Relaxed structures: Sc2AlIn3N6

Films of Sc2AlIn3N6 with (010) faces were cut to different thicknesses. Each has the bulk's composition, and bare surfaces. Indices refer to the conventional cell of the ordered crystal (C2/m). On the hexagonal axes of the simpler crystal in which Al and Sc aren't told apart, (010) is of the type {11-20}. The in-plane lattice was held at the bulk's, and all atoms relaxed.

The (010) surface of Sc2AlIn3N6 (C2/m), 4.8 Å film, relaxed in LDA (Quantum ESPRESSO):
12
Lattice="5.425 0.0001 0 -1.8321 5.1628 0 0 0 16.1557" pbc="T T F"
In 1.796 2.581 6.49
Sc 0 0 6.6
N 3.669 1.39 6.64
N -0.076 3.772 6.64
In 2.712 0 8.078
N 0.705 1.254 8.078
Al -0.916 2.581 8.078
N 2.888 3.909 8.078
N 3.669 1.39 9.515
N -0.076 3.772 9.515
Sc 0 0 9.555
In 1.796 2.581 9.665

The (010) surface of Sc2AlIn3N6 (C2/m), 9.5 Å film, relaxed in LDA (Quantum ESPRESSO):
24
Lattice="5.425 0.0001 0 -1.8321 5.1628 0 0 0 20.9065" pbc="T T F"
In 1.796 2.581 6.512
N 3.664 1.377 6.626
N -0.071 3.786 6.626
Sc 0 0 6.655
Al -0.916 2.581 7.921
In 2.712 0 7.998
N 0.725 1.315 8.031
N 2.868 3.848 8.031
N 3.665 1.332 9.633
N -0.072 3.831 9.633
Sc 0 0 9.742
In 1.796 2.581 9.661
In 2.712 0 11.245
Sc -0.916 2.581 11.165
N 0.844 1.25 11.274
N 2.749 3.913 11.274
N 3.784 1.266 12.876
In 1.796 2.581 12.908
N -0.191 3.897 12.876
Al 0 0 12.986
N 0.845 1.205 14.281
Sc -0.916 2.581 14.252
N 2.748 3.958 14.281
In 2.712 0 14.394

The (010) surface of Sc2AlIn3N6 (C2/m), 14.3 Å film, relaxed in LDA (Quantum ESPRESSO):
36
Lattice="5.425 0.0001 0 -1.8321 5.1628 0 0 0 25.6573" pbc="T T F"
In 1.796 2.581 6.507
N 3.665 1.383 6.626
N -0.072 3.78 6.626
Sc 0 0 6.651
Al -0.916 2.581 7.948
In 2.712 0 7.995
N 0.725 1.306 8.038
N 2.868 3.857 8.038
N 3.659 1.346 9.619
In 1.796 2.581 9.643
N -0.066 3.817 9.619
Sc 0 0 9.721
In 2.712 0 11.245
Sc -0.916 2.581 11.24
N 0.823 1.23 11.307
N 2.77 3.933 11.307
Al 0 0 12.829
N 3.755 1.243 12.829
In 1.796 2.581 12.829
N -0.162 3.92 12.829
In 2.712 0 14.412
N 0.823 1.23 14.35
Sc -0.916 2.581 14.417
N 2.77 3.933 14.35
Sc 0 0 15.936
N 3.659 1.346 16.038
In 1.796 2.581 16.015
N -0.066 3.817 16.038
N 0.725 1.306 17.619
N 2.868 3.857 17.619
In 2.712 0 17.662
Al -0.916 2.581 17.709
Sc 0 0 19.007
N 3.665 1.383 19.031
N -0.072 3.78 19.031
In 1.796 2.581 19.15
